Relaxed structures: NbMoN2

In NbMoN2, every Nb atom was replaced by V or Ta. Each began in the structure of NbMoN2, and the atoms and the lattice relaxed within its symmetry.

TaMoN2 (P-6m2), relaxed in PBEsol (GPAW):
{"group": "P-6m2", "cell": {"a": 2.932, "c": 5.464}, "sites": [["Mo", "1c", "1/3", "2/3", 0], ["N", "2g", 0, 0, 0.2479], ["Ta", "1f", "2/3", "1/3", 0.5]]}

VMoN2 (P-6m2), held on the lattice of NbMoN2, relaxed in PBEsol (GPAW):
{"group": "P-6m2", "cell": {"a": 2.929, "c": 5.434}, "sites": [["Mo", "1c", "1/3", "2/3", 0], ["N", "2g", 0, 0, 0.2529], ["V", "1f", "2/3", "1/3", 0.5]]}
